Relaxed structures: CuPbAsO4

In CuPbAsO4, every Cu atom was replaced by Ag or Au. Each began in the structure of CuPbAsO4, and the atoms and the lattice relaxed within its symmetry.

CuPbAsO4 (P-1), relaxed in r2SCAN+rVV10 (our DFT code):
{"group": "P-1", "cell": {"a": 4.838, "b": 5.785, "c": 7.797, "alpha": 79.38, "beta": 73.79, "gamma": 84.36}, "sites": [["As", "2i", 0.4173, 0.2068, 0.6867], ["Cu", "2i", 0.3663, 0.8099, 0.9956], ["O", "2i", 0.2168, 0.9771, 0.8148], ["O", "2i", 0.2244, 0.3786, 0.5591], ["O", "2i", 0.2716, 0.9069, 0.4372], ["O", "2i", 0.4842, 0.3746, 0.8287], ["Pb", "2i", 0.0739, 0.2882, 0.3115]]}

AgPbAsO4 (P-1), relaxed in PBEsol (our DFT code):
{"group": "P-1", "cell": {"a": 4.845, "b": 5.814, "c": 7.991, "alpha": 93.13, "beta": 106.97, "gamma": 94.95}, "sites": [["Ag", "2i", 0.335, 0.1937, 0.002], ["As", "2i", 0.0903, 0.7738, 0.6878], ["O", "2i", 0.0073, 0.0133, 0.1892], ["O", "2i", 0.2171, 0.3877, 0.4373], ["O", "2i", 0.2824, 0.9032, 0.5636], ["O", "2i", 0.2996, 0.5968, 0.8252], ["Pb", "2i", 0.4101, 0.7322, 0.3237]]}

AuPbAsO4 (P-1), relaxed in PBEsol (our DFT code) (doubtful: two programs disagree under PBEsol):
{"group": "P-1", "cell": {"a": 4.905, "b": 5.826, "c": 8.484, "alpha": 74.52, "beta": 73.43, "gamma": 83.45}, "sites": [["As", "2i", 0.4133, 0.1872, 0.6768], ["Au", "2i", 0.3949, 0.7782, 0.0008], ["O", "2i", 0.2134, 0.3629, 0.5558], ["O", "2i", 0.2292, 0.9371, 0.8033], ["O", "2i", 0.2724, 0.9124, 0.4366], ["O", "2i", 0.4551, 0.3741, 0.7956], ["Pb", "2i", 0.0629, 0.3095, 0.3231]]}

AuPbAsO4 (P-1), relaxed in r2SCAN+rVV10 (our DFT code):
{"group": "P-1", "cell": {"a": 4.84, "b": 5.841, "c": 8.327, "alpha": 100.61, "beta": 106.48, "gamma": 95.98}, "sites": [["As", "2i", 0.087, 0.8055, 0.6774], ["Au", "2i", 0.3756, 0.214, 0.0029], ["O", "2i", 0.0154, 0.0448, 0.8044], ["O", "2i", 0.2288, 0.3673, 0.4445], ["O", "2i", 0.2611, 0.6247, 0.7991], ["O", "2i", 0.2885, 0.9117, 0.5638], ["Pb", "2i", 0.3903, 0.6964, 0.3202]]}

AuPbAsO4 (P-1), relaxed in BLYP (SIESTA):
{"group": "P-1", "cell": {"a": 5.031, "b": 6.069, "c": 9.245, "alpha": 73.86, "beta": 80.0, "gamma": 83.56}, "sites": [["As", "2i", 0.4487, 0.1829, 0.6723], ["Au", "2i", 0.396, 0.7783, 0.9993], ["O", "2i", 0.2277, 0.3607, 0.5568], ["O", "2i", 0.2593, 0.9122, 0.4336], ["O", "2i", 0.2846, 0.9298, 0.7841], ["O", "2i", 0.4856, 0.6304, 0.2192], ["Pb", "2i", 0.0254, 0.3136, 0.3414]]}
